Relaxed structures: SrBi2O6

In SrBi2O6, a fraction x of the Bi atoms was replaced by As. Every composition used one cell of 9 atoms with 2 of these sites, and the atoms and the lattice relaxed.

SrBi2O6 (P-31m), relaxed in SG4 (VASP):
{"group": "P-31m", "cell": {"a": 5.576, "c": 5.382}, "sites": [["Bi", "2d", "1/3", "2/3", 0.5], ["O", "6k", 0, 0.3698, 0.2814], ["Sr", "1a", 0, 0, 0]]}

SrBi2O6 (P-31m), relaxed in BLYP (VASP):
{"group": "P-31m", "cell": {"a": 5.743, "c": 5.494}, "sites": [["Bi", "2d", "1/3", "2/3", 0.5], ["O", "6k", 0, 0.3689, 0.2813], ["Sr", "1a", 0, 0, 0]]}

SrBi2O6 (P-31m), relaxed in r2SCAN+D4 (our DFT code):
{"group": "P-31m", "cell": {"a": 5.562, "c": 5.321}, "sites": [["Bi", "2d", "1/3", "2/3", 0.5], ["O", "6k", 0, 0.3705, 0.2815], ["Sr", "1a", 0, 0, 0]]}

SrBi2O6 (P-31m), relaxed in LAK (VASP):
{"group": "P-31m", "cell": {"a": 5.64, "c": 5.344}, "sites": [["Bi", "2d", "1/3", "2/3", 0.5], ["O", "6k", 0, 0.3704, 0.2818], ["Sr", "1a", 0, 0, 0]]}

SrBiAsO6 (P312), relaxed in r2SCAN (our DFT code):
{"group": "P312", "cell": {"a": 5.243, "c": 5.381}, "sites": [["As", "1d", "1/3", "2/3", 0.5], ["Bi", "1f", "2/3", "1/3", 0.5], ["O", "6l", 0.0357, 0.3938, 0.2979], ["Sr", "1a", 0, 0, 0]]}

SrBiAsO6 (P312), relaxed in PBEsol (our DFT code):
{"group": "P312", "cell": {"a": 5.25, "c": 5.353}, "sites": [["As", "1d", "1/3", "2/3", 0.5], ["Bi", "1f", "2/3", "1/3", 0.5], ["O", "6l", 0.0358, 0.3933, 0.2949], ["Sr", "1a", 0, 0, 0]]}

SrBiAsO6 (P312), relaxed in SG4 (VASP):
{"group": "P312", "cell": {"a": 5.257, "c": 5.387}, "sites": [["As", "1d", "1/3", "2/3", 0.5], ["Bi", "1f", "2/3", "1/3", 0.5], ["O", "6l", 0.0354, 0.3932, 0.2956], ["Sr", "1a", 0, 0, 0]]}

SrBiAsO6 (P312), relaxed in BLYP (VASP):
{"group": "P312", "cell": {"a": 5.401, "c": 5.488}, "sites": [["As", "1d", "1/3", "2/3", 0.5], ["Bi", "1f", "2/3", "1/3", 0.5], ["O", "6l", 0.0371, 0.3944, 0.2957], ["Sr", "1a", 0, 0, 0]]}

SrBiAsO6 (P312), relaxed in LAK (VASP):
{"group": "P312", "cell": {"a": 5.291, "c": 5.374}, "sites": [["As", "1d", "1/3", "2/3", 0.5], ["Bi", "1f", "2/3", "1/3", 0.5], ["O", "6l", 0.0364, 0.3946, 0.2971], ["Sr", "1a", 0, 0, 0]]}

SrAs2O6 (P-31m), relaxed in r2SCAN (our DFT code):
{"group": "P-31m", "cell": {"a": 4.871, "c": 5.46}, "sites": [["As", "2d", "1/3", "2/3", 0.5], ["O", "6k", 0, 0.3829, 0.31], ["Sr", "1a", 0, 0, 0]]}

SrAs2O6 (P-31m), relaxed in PBEsol (our DFT code):
{"group": "P-31m", "cell": {"a": 4.886, "c": 5.428}, "sites": [["As", "2d", "1/3", "2/3", 0.5], ["O", "6k", 0, 0.3827, 0.3071], ["Sr", "1a", 0, 0, 0]]}

SrAs2O6 (P-31m), relaxed in SG4 (VASP):
{"group": "P-31m", "cell": {"a": 4.897, "c": 5.455}, "sites": [["As", "2d", "1/3", "2/3", 0.5], ["O", "6k", 0, 0.3826, 0.3074], ["Sr", "1a", 0, 0, 0]]}

SrAs2O6 (P-31m), relaxed in BLYP (VASP):
{"group": "P-31m", "cell": {"a": 5.014, "c": 5.544}, "sites": [["As", "2d", "1/3", "2/3", 0.5], ["O", "6k", 0, 0.3841, 0.3075], ["Sr", "1a", 0, 0, 0]]}
